Relaxed structures: TiMo3Te8

In TiMo3Te8, one Te atom in 16 (site 3 of 4) was replaced by Sb, I or Bi. All runs used one cell of 24 atoms, in which the atoms and the lattice relaxed.

Sb substituting for Te (site 3 of 4) in TiMo3Te8 (Pmm2), 1 in 16, relaxed in r2SCAN+rVV10:
24
Lattice="7.053 0 0 -3.5265 0.002 -6.2145 0 14.1422 -0.0046" pbc="T T T"
Te -1.764 1.796 -5.191
Te 1.764 1.796 -5.191
Te -1.763 12.366 -5.198
Te 1.763 12.366 -5.198
Ti -1.756 7.114 -5.068
Ti 1.756 7.114 -5.068
Te 3.527 8.948 -4.155
Mo 0 0.012 -4.147
Mo 3.527 0.01 -4.145
Sb 0 5.067 -4.098
Te 3.527 5.179 -4.134
Te 0 8.96 -4.147
Mo 0 7.057 -2.174
Te 0 1.8 -2.086
Te 3.527 1.802 -2.082
Mo 3.527 7.046 -2.12
Te 0 12.364 -2.089
Te 3.527 12.363 -2.086
Te 1.754 8.826 -1.056
Te 5.299 8.826 -1.056
Mo 1.764 0.011 -1.043
Mo 5.289 0.011 -1.043
Te 1.773 5.307 -1.022
Te 5.28 5.307 -1.022

Sb substituting for Te (site 3 of 4) in TiMo3Te8 (Pmm2), 1 in 16, relaxed in rVV10:
24
Lattice="7.1731 0 0 -3.5865 0.002 -6.3044 0 14.174 -0.0047" pbc="T T T"
Te -1.793 1.82 -5.266
Te 1.793 1.82 -5.266
Te -1.794 12.364 -5.274
Te 1.794 12.364 -5.274
Ti -1.783 7.136 -5.143
Ti 1.783 7.136 -5.143
Mo 0 0.005 -4.207
Mo 3.587 0.005 -4.205
Sb 0 5.057 -4.166
Te 3.587 5.181 -4.195
Te 0 9.007 -4.211
Te 3.587 8.99 -4.215
Mo 0 7.077 -2.209
Te 0 1.826 -2.116
Te 3.587 1.829 -2.112
Mo 3.587 7.068 -2.145
Te 0 12.36 -2.118
Te 3.587 12.359 -2.116
Mo 1.794 0.006 -1.06
Mo 5.379 0.006 -1.06
Te 1.782 8.873 -1.067
Te 5.391 8.873 -1.067
Te 1.801 5.3 -1.034
Te 5.372 5.3 -1.034

I substituting for Te (site 3 of 4) in TiMo3Te8 (Pmm2), 1 in 16, relaxed in r2SCAN+rVV10:
24
Lattice="7.1509 0 0 -3.5754 0.0032 -6.2467 0 14.0708 -0.0071" pbc="T T T"
Te -1.788 1.763 -5.205
Te 1.788 1.763 -5.205
Ti -1.828 7.064 -5.178
Ti 1.828 7.064 -5.178
Te -1.787 12.283 -5.212
Te 1.787 12.283 -5.212
I 0 5.21 -4.153
Te 3.575 5.228 -4.163
Te 0 8.833 -4.178
Te 3.575 8.883 -4.179
Mo 0 14.058 -4.166
Mo 3.575 14.059 -4.166
Te 0 1.761 -2.078
Te 3.575 1.765 -2.08
Mo 0 7.053 -2.08
Mo 3.575 7.063 -2.108
Te 0 12.28 -2.091
Te 3.575 12.28 -2.091
Te 1.798 5.287 -1.057
Te 5.353 5.287 -1.057
Te 1.782 8.825 -1.066
Te 5.368 8.825 -1.066
Mo 1.789 14.055 -1.044
Mo 5.362 14.055 -1.044

I substituting for Te (site 3 of 4) in TiMo3Te8 (Pmm2), 1 in 16, relaxed in rVV10:
24
Lattice="7.2628 0 0 -3.6314 0.0031 -6.3367 0 14.1075 -0.007" pbc="T T T"
Te -1.816 1.794 -5.278
Te 1.816 1.794 -5.278
Ti -1.89 7.083 -5.302
Ti 1.89 7.083 -5.302
Te -1.814 12.288 -5.284
Te 1.814 12.288 -5.284
I 0 5.238 -4.212
Te 3.631 5.223 -4.226
Te 0 8.836 -4.237
Te 3.631 8.928 -4.24
Mo 0 14.095 -4.225
Mo 3.631 14.095 -4.225
Te 0 1.792 -2.106
Te 3.631 1.794 -2.109
Mo 0 7.073 -2.055
Mo 3.631 7.082 -2.127
Te 0 12.286 -2.119
Te 3.631 12.287 -2.119
Te 1.832 5.255 -1.07
Te 5.43 5.255 -1.07
Te 1.819 8.893 -1.08
Te 5.444 8.893 -1.08
Mo 1.816 14.092 -1.057
Mo 5.446 14.092 -1.057

Bi substituting for Te (site 3 of 4) in TiMo3Te8 (Pmm2), 1 in 16, relaxed in r2SCAN+rVV10:
24
Lattice="7.0539 0 0 -3.5269 0.0022 -6.2028 0 14.263 -0.005" pbc="T T T"
Te -1.768 1.767 -5.184
Te 1.768 1.767 -5.184
Te -1.763 12.457 -5.187
Te 1.763 12.457 -5.187
Ti -1.766 7.23 -5.069
Ti 1.766 7.23 -5.069
Bi 0 5.004 -4.081
Te 3.527 5.279 -4.116
Te 0 9.055 -4.147
Te 3.527 9.05 -4.146
Mo 0 14.248 -4.144
Mo 3.527 14.242 -4.14
Mo 0 7.175 -2.172
Te 0 1.769 -2.075
Te 3.527 1.779 -2.078
Mo 3.527 7.153 -2.111
Te 3.527 12.449 -2.084
Te 0 12.453 -2.087
Te 1.748 8.929 -1.051
Te 5.306 8.929 -1.051
Te 1.778 5.402 -1.022
Te 5.275 5.402 -1.022
Mo 1.767 14.241 -1.048
Mo 5.287 14.241 -1.048

Bi substituting for Te (site 3 of 4) in TiMo3Te8 (Pmm2), 1 in 16, relaxed in rVV10:
24
Lattice="7.165 0 0 -3.5825 0.0006 -6.2884 0 14.3317 -0.0013" pbc="T T T"
Te -1.796 1.795 -5.257
Te 1.796 1.795 -5.257
Te -1.79 12.492 -5.255
Te 1.79 12.492 -5.255
Ti -1.788 7.27 -5.142
Ti 1.788 7.27 -5.142
Te 3.582 5.294 -4.176
Te 0 9.121 -4.203
Te 3.582 9.108 -4.202
Mo 0 14.313 -4.198
Mo 3.582 14.308 -4.193
Bi 0 4.997 -4.139
Mo 0 7.213 -2.197
Te 0 1.798 -2.103
Te 3.582 1.811 -2.107
Mo 3.582 7.186 -2.133
Te 0 12.488 -2.112
Te 3.582 12.483 -2.109
Te 1.776 8.997 -1.06
Te 5.389 8.997 -1.06
Mo 1.796 14.307 -1.061
Mo 5.369 14.307 -1.061
Te 1.806 5.404 -1.029
Te 5.359 5.404 -1.029
